Computed properties of VTiSi (I4/mmm)

This crystal was derived from ZrTiSi (I4/mmm) by replacing Zr by V.

Method
The DFT code relaxed the cell in r2SCAN, with the DFT code's soft PAW datasets, plane waves to 500 eV, Gaussian smearing of 0.1 eV. A copy was also relaxed with the hybrid HSE06.

Computing times, on virtual CPUs of a shared AMD EPYC server
Method | k-points | One run
r2SCAN | 10×10×10 | 40 s on 1 CPU
r2SCAN+SOC | 10×10×10 | 78 s on 4 CPUs
HSE03 | 8×8×8 | 39 s on 4 CPUs
HSE06 | 8×8×8 | 42 s on 4 CPUs
One run is the wall time to compute the 6-atom cell from scratch, at fixed geometry with those k-points, plus any analysis of its bands, orbitals and charges, which differs between methods.

In a related crystal, the Drude plasma energy (mean over directions) still moved with a finer grid through the Fermi surface. The plasma energy is the unscreened one, from the bands' slopes on the Fermi surface, which was sampled on a fine grid of its own, and not on the k-mesh. It is not the plasmon's energy, which is shifted by transitions between bands. Among metals that have been measured, Drude fits to optical data mostly come within 10% of such values for simple and noble metals. They are up to about 40% lower for transition metals and their compounds, and lower still for strongly correlated ones. The mean over directions is a root mean square, and can be far from the value in any one direction: here the values in the basal plane and along c differ by a factor of up to 1.6. The resistivity is only the part that phonons cause in a perfect, ordered crystal, by the Boltzmann equation with harmonic phonons and no thermal expansion. In tests, half of 74 compounds measured 1.1 to 2 times r2SCAN's value, or 1.2 to 2.1 times PBEsol's, in part from their defects. A quarter measured more, carbides often several times as much, and a few about a third less than was computed. The mean over directions is the inverse of the mean conductivity, and is near a polycrystal's value. HSE06 tends to make a metal's bands too wide and its moments too large, so a GGA is often nearer to measurement.

Structure
The crystal is tetragonal (I4/mmm). Its primitive cell in extended XYZ format, in Å:
6
Lattice="0 -3.5288 0 -3.5288 0 0 1.7644 -1.7644 -6.8938" pbc="T T T"
Si -1.764 -1.764 -1.954
Si 0 -3.529 -4.94
Ti 0 -1.764 0
Ti -1.764 0 0
V -1.764 -1.764 -4.424
V 0 -3.529 -2.47

Properties
Property | r2SCAN | HSE06
Formation energy (eV/atom) | −0.416 | −0.434
Volume per atom (Å³) | 14.31 | 14.13
Resistivity from phonons at 300 K (mean over directions), in μΩ cm | 38.0 | n/a
Drude plasma energy (mean over directions), in eV | 3.70 | n/a

It has no band gap in r2SCAN, and the states at the Fermi level are mainly V d and Ti d. It has none in HSE03 or HSE06 either.

Stability
At 0 K, r2SCAN finds no imaginary vibration in a supercell of 384 atoms.